Relaxed structures: CuAlSn2O6

In CuAlSn2O6, every Al atom was replaced by Sc, Ga or In. Each began in the structure of CuAlSn2O6, and the atoms and the lattice relaxed within its symmetry.

CuScSn2O6 (R3), held on the lattice of CuAlSn2O6, relaxed in PBE (VASP):
{"group": "R3", "cell": {"a": 5.329, "c": 13.833}, "sites": [["Cu", "3a", 0, 0, 0.3956], ["O", "9b", 0.024, 0.356, 0.9096], ["O", "9b", 0.0259, 0.6407, 0.4123], ["Sc", "3a", 0, 0, 0.6389], ["Sn", "3a", 0, 0, 0.1496], ["Sn", "3a", 0, 0, 0.85]]}
